Na2CdSi (F-43m)

Na2CdSi was built from Na2CdPb (F-43m) by replacing Pb by Si.

PBE: plane-wave DFT, gave the structure
PET-MAD-S 1.6: machine-learned potential, relaxed for itself

Computing times, on virtual CPUs of a shared Intel Xeon (Granite Rapids) server
Method | k-points | One run
PBE | 8×8×8 | 18 s on 1 CPU
PET-MAD-S 1.6 | n/a | under 1 s on 1 CPU
One run is the wall time to compute the 4-atom cell from scratch, at fixed geometry with those k-points, plus any analysis of its bands, orbitals and charges, which differs between methods.

The density of states is a broadened average over interpolated bands, and can be 20% or more from the value at the Fermi level itself. The orbitals' densities at the program's own Fermi level add up to more than the PBE density of states. Two such values in three are over 10% too low, and some by half.

data_Na2CdSi
_symmetry_space_group_name_H-M 'F-43m'
_symmetry_Int_Tables_number 216
_cell_length_a 6.966
_cell_length_b 6.966
_cell_length_c 6.966
_cell_angle_alpha 90
_cell_angle_beta 90
_cell_angle_gamma 90
loop_
_atom_site_label
_atom_site_fract_x
_atom_site_fract_y
_atom_site_fract_z
Na1 0.25 0.25 0.25
Na2 0 0 0.5
Cd1 0.25 0.25 0.75
Si1 0 0 0

Property | PBE | PET-MAD-S 1.6
Formation energy (eV/atom) | 0.036 | −0.025
Volume per atom (Å³) | 21.13 | 20.44
Bulk modulus (GPa) | 33 | 39
Density of states at E_F (states/eV per atom) | 0.06 | n/a
Shear modulus (GPa) | 15 | 18
Debye temperature from elasticity (K) | 242 | 263
Highest phonon at Γ (cm⁻¹) | 203 | 217

It has no band gap in PBE.

At 0 K, PBE finds no imaginary vibration at the zone centre. In PBE it is unstable against its elements.